Relaxed structures: MnBi2S4

Biaxial strain was applied to a sheet of MnBi2S4 in its plane. Positive strain is tensile. Only the atoms relaxed in the strained cells.

A sheet of MnBi2S4, -1% biaxial strain in its plane, spin-polarized, relaxed in PBEsol (VASP):
7
Lattice="-3.841 0 0 1.9205 -3.3264 0 0 0 22.433" pbc="T T F"
S 0 0 6.405
Bi 0 -2.218 7.918
S -1.92 -1.109 9.893
Mn 0 0 11.217
S 0 -2.218 12.54
Bi -1.92 -1.109 14.515
S 0 0 16.028

A sheet of MnBi2S4, -0.5% biaxial strain in its plane, spin-polarized, relaxed in PBEsol (VASP):
7
Lattice="-3.8604 0 0 1.9302 -3.3432 0 0 0 22.433" pbc="T T F"
S 0 0 6.431
Bi 0 -2.229 7.933
S -1.93 -1.114 9.9
Mn 0 0 11.217
S 0 -2.229 12.533
Bi -1.93 -1.114 14.5
S 0 0 16.002

A sheet of MnBi2S4, +0.5% biaxial strain in its plane, spin-polarized, relaxed in PBEsol (VASP):
7
Lattice="-3.8992 0 0 1.9496 -3.3768 0 0 0 22.433" pbc="T T F"
S 0 0 6.484
Bi 0 -2.251 7.963
S -1.95 -1.126 9.914
Mn 0 0 11.217
S 0 -2.251 12.519
Bi -1.95 -1.126 14.47
S 0 0 15.949

A sheet of MnBi2S4, +1% biaxial strain in its plane, spin-polarized, relaxed in PBEsol (VASP):
7
Lattice="-3.9185 0 0 1.9593 -3.3936 0 0 0 22.433" pbc="T T F"
S 0 0 6.51
Bi 0 -2.262 7.978
S -1.959 -1.131 9.921
Mn 0 0 11.217
S 0 -2.262 12.512
Bi -1.959 -1.131 14.455
S 0 0 15.923
